Crystal record: HfPt2O6 (P-31m)

The starting structure is a calculated one from the Alexandria database (agm005709541).

How was it computed?
r2SCAN: meta-GGA DFT (our DFT code), gave the structure
HSE06: hybrid DFT (VASP), at the r2SCAN geometry
PBEsol: plane-wave DFT (our DFT code), relaxed for itself

Computing times, on virtual CPUs of a shared AMD EPYC server
Method | k-points | One run
r2SCAN (our DFT code) | 6×6×6 | 34 s on 1 CPU
r2SCAN (VASP) | 6×6×6 | not given
PBEsol (our DFT code) | 6×6×6 | 22 s on 1 CPU
r2SCAN+D3(BJ) (our DFT code) | 6×6×6 | 23 s on 1 CPU
HISS (our DFT code) | 4×4×4 | 76 s on 1 CPU
HSE06 (VASP) | 3×3×3 | not given
One run is the wall time to compute the 9-atom cell from scratch, at fixed geometry with those k-points, plus any analysis of its bands, orbitals and charges, which differs between methods. Semilocal runs correct the energies, forces and stresses of HISS (our DFT code) for a coarse k-mesh, and a single run's time leaves them out.

Spin-orbit coupling is left out of the properties listed below, though the crystal holds Pt.

Where are the atoms?
The crystal is trigonal (P-31m). Its primitive cell in POSCAR format:
HfPt2O6
1.0
5.1865 0 0
-2.5933 4.4917 0
0 0 4.3938
O Hf Pt
6 1 2
Direct
0.3394 0 0.2385
0.6606 0 0.7615
0 0.3394 0.2385
0 0.6606 0.7615
0.6606 0.6606 0.2385
0.3394 0.3394 0.7615
0 0 0.5
0.3333 0.6667 0
0.6667 0.3333 0

Hf has 6 O at 2.10 Å; Pt has 6 O at 2.01 Å.

What does the calculation predict?
Band gap (eV): r2SCAN gives 2.04, HSE06 gives 3.28, PBEsol gives 1.64
Formation energy (eV/atom): r2SCAN gives −1.615, PBEsol gives −1.494
Volume per atom (Å³): r2SCAN gives 11.37, PBEsol gives 11.26
Bulk modulus (GPa): PBEsol gives 225
Shear modulus (GPa): PBEsol gives 94
Debye temperature from elasticity (K): PBEsol gives 438

In r2SCAN the gap is indirect; the valence edge is mainly O p and Pt d; the conduction edge is mainly Pt d, Hf d and O p. The machine-learned potential SevenNet-0 disagrees on the shear modulus, giving 63 GPa. The hybrid HISS in our DFT code disagrees on the band gap, giving 4.20 eV.

What is known of its stability?
At 0 K, PBEsol finds no imaginary vibration at the zone centre.